Relaxed structures: Ir3Co5

One point defect at a time was put into Ir3Co5: Co vacancy (next to 6 Co and 6 Ir); Ir-on-Co antisite (next to 6 Co and 6 Ir); Co-on-Ir antisite (next to 8 Co and 4 Ir). The perfect cell has 32 atoms. Its lattice was held, and the atoms relaxed.

Ir3Co5 (I4/mmm), spin-polarized, relaxed in r2SCAN:
{"group": "I4/mmm", "cell": {"a": 5.272, "c": 7.199}, "sites": [["Co", "2a", 0, 0, 0], ["Co", "8f", 0.25, 0.25, 0.25], ["Ir", "2b", 0, 0, 0.5], ["Ir", "4c", 0, 0.5, 0]]}

Ir3Co5 (I4/mmm), spin-polarized, relaxed in PBEsol:
{"group": "I4/mmm", "cell": {"a": 5.159, "c": 7.101}, "sites": [["Co", "2a", 0, 0, 0], ["Co", "8f", 0.25, 0.25, 0.25], ["Ir", "2b", 0, 0, 0.5], ["Ir", "4c", 0, 0.5, 0]]}

Ir3Co5 (I4/mmm), spin-polarized, relaxed in r2SCAN+rVV10:
{"group": "I4/mmm", "cell": {"a": 5.253, "c": 7.164}, "sites": [["Co", "2a", 0, 0, 0], ["Co", "8f", 0.25, 0.25, 0.25], ["Ir", "2b", 0, 0, 0.5], ["Ir", "4c", 0, 0.5, 0]]}

A neutral Co vacancy (next to 6 Co and 6 Ir) in Ir3Co5 (I4/mmm), 32-atom cell, spin-polarized, relaxed in r2SCAN:
{"group": "C2/m", "cell": {"a": 16.213, "b": 7.456, "c": 7.456, "beta": 117.38}, "sites": [["Co", "2b", 0, 0.5, 0], ["Co", "2c", 0, 0, 0.5], ["Co", "2d", 0, 0.5, 0.5], ["Co", "4e", 0.25, 0.25, 0], ["Co", "4f", 0.25, 0.25, 0.5], ["Co", "4i", 0.124, 0, 0.3733], ["Co", "4i", 0.1253, 0.5, 0.8724], ["Co", "4i", 0.2478, 0, 0.2486], ["Co", "4i", 0.248, 0.5, 0.2426], ["Co", "8j", 0.0003, 0.2518, 0.7487], ["Ir", "4i", 0.1238, 0, 0.8748], ["Ir", "4i", 0.125, 0.5, 0.3752], ["Ir", "8j", 0.1225, 0.2478, 0.1218], ["Ir", "8j", 0.1255, 0.2508, 0.6251]]}

A neutral Co vacancy (next to 6 Co and 6 Ir) in Ir3Co5 (I4/mmm), 32-atom cell, spin-polarized, relaxed in PBEsol:
{"group": "C2/m", "cell": {"a": 15.967, "b": 7.296, "c": 7.296, "beta": 117.19}, "sites": [["Co", "2b", 0, 0.5, 0], ["Co", "2c", 0, 0, 0.5], ["Co", "2d", 0, 0.5, 0.5], ["Co", "4e", 0.25, 0.25, 0], ["Co", "4f", 0.25, 0.25, 0.5], ["Co", "4i", 0.124, 0, 0.3726], ["Co", "4i", 0.1246, 0.5, 0.8735], ["Co", "4i", 0.2485, 0.5, 0.2448], ["Co", "4i", 0.2487, 0, 0.2496], ["Co", "8j", 0.0003, 0.2514, 0.7498], ["Ir", "4i", 0.1234, 0, 0.876], ["Ir", "4i", 0.1254, 0.5, 0.3754], ["Ir", "8j", 0.1226, 0.247, 0.1227], ["Ir", "8j", 0.1254, 0.2496, 0.6253]]}

A neutral Ir-on-Co antisite (next to 6 Co and 6 Ir) in Ir3Co5 (I4/mmm), 32-atom cell, spin-polarized, relaxed in r2SCAN:
{"group": "C2/m", "cell": {"a": 16.213, "b": 7.456, "c": 7.456, "beta": 117.38}, "sites": [["Co", "2b", 0, 0.5, 0], ["Co", "2c", 0, 0, 0.5], ["Co", "2d", 0, 0.5, 0.5], ["Co", "4e", 0.25, 0.25, 0], ["Co", "4f", 0.25, 0.25, 0.5], ["Co", "4i", 0.1258, 0.5, 0.8755], ["Co", "4i", 0.1266, 0, 0.3789], ["Co", "4i", 0.2488, 0, 0.7466], ["Co", "4i", 0.2496, 0.5, 0.7492], ["Co", "8j", 0.0001, 0.2522, 0.7491], ["Ir", "2a", 0, 0, 0], ["Ir", "4i", 0.1252, 0.5, 0.3753], ["Ir", "4i", 0.1265, 0, 0.8744], ["Ir", "8j", 0.1248, 0.2507, 0.6252], ["Ir", "8j", 0.1273, 0.2543, 0.126]]}

A neutral Ir-on-Co antisite (next to 6 Co and 6 Ir) in Ir3Co5 (I4/mmm), 32-atom cell, spin-polarized, relaxed in PBEsol:
{"group": "C2/m", "cell": {"a": 15.967, "b": 7.296, "c": 7.296, "beta": 117.19}, "sites": [["Co", "2b", 0, 0.5, 0], ["Co", "2c", 0, 0, 0.5], ["Co", "2d", 0, 0.5, 0.5], ["Co", "4e", 0.25, 0.25, 0], ["Co", "4f", 0.25, 0.25, 0.5], ["Co", "4i", 0.1254, 0.5, 0.8758], ["Co", "4i", 0.1265, 0, 0.3783], ["Co", "4i", 0.2487, 0, 0.7447], ["Co", "4i", 0.2493, 0.5, 0.7497], ["Co", "8j", 0.0003, 0.2512, 0.7496], ["Ir", "2a", 0, 0, 0], ["Ir", "4i", 0.1246, 0.5, 0.3751], ["Ir", "4i", 0.1275, 0, 0.8739], ["Ir", "8j", 0.1246, 0.2508, 0.6244], ["Ir", "8j", 0.1276, 0.2538, 0.1267]]}

A neutral Co-on-Ir antisite (next to 8 Co and 4 Ir) in Ir3Co5 (I4/mmm), 32-atom cell, spin-polarized, relaxed in r2SCAN:
{"group": "I4/mmm", "cell": {"a": 7.456, "c": 14.397}, "sites": [["Co", "2b", 0, 0, 0.5], ["Co", "4c", 0, 0.5, 0], ["Co", "4e", 0, 0, 0.2501], ["Co", "16n", 0, 0.2462, 0.3756], ["Co", "16n", 0, 0.2502, 0.1246], ["Ir", "2a", 0, 0, 0], ["Ir", "4d", 0, 0.5, 0.25], ["Ir", "8f", 0.25, 0.25, 0.25], ["Ir", "8h", 0.2458, 0.2458, 0.5]]}

A neutral Co-on-Ir antisite (next to 8 Co and 4 Ir) in Ir3Co5 (I4/mmm), 32-atom cell, spin-polarized, relaxed in PBEsol:
{"group": "I4/mmm", "cell": {"a": 7.296, "c": 14.202}, "sites": [["Co", "2b", 0, 0, 0.5], ["Co", "4c", 0, 0.5, 0], ["Co", "4e", 0, 0, 0.2503], ["Co", "16n", 0, 0.247, 0.376], ["Co", "16n", 0, 0.2507, 0.125], ["Ir", "2a", 0, 0, 0], ["Ir", "4d", 0, 0.5, 0.25], ["Ir", "8f", 0.25, 0.25, 0.25], ["Ir", "8h", 0.2465, 0.2465, 0.5]]}

A neutral Co-on-Ir antisite (next to 8 Co and 4 Ir) in Ir3Co5 (I4/mmm), 32-atom cell, spin-polarized, relaxed in r2SCAN+rVV10:
{"group": "I4/mmm", "cell": {"a": 7.428, "c": 14.329}, "sites": [["Co", "2b", 0, 0, 0.5], ["Co", "4c", 0, 0.5, 0], ["Co", "4e", 0, 0, 0.2497], ["Co", "16n", 0, 0.2457, 0.3757], ["Co", "16n", 0, 0.2504, 0.1246], ["Ir", "2a", 0, 0, 0], ["Ir", "4d", 0, 0.5, 0.25], ["Ir", "8f", 0.25, 0.25, 0.25], ["Ir", "8h", 0.2458, 0.2458, 0.5]]}
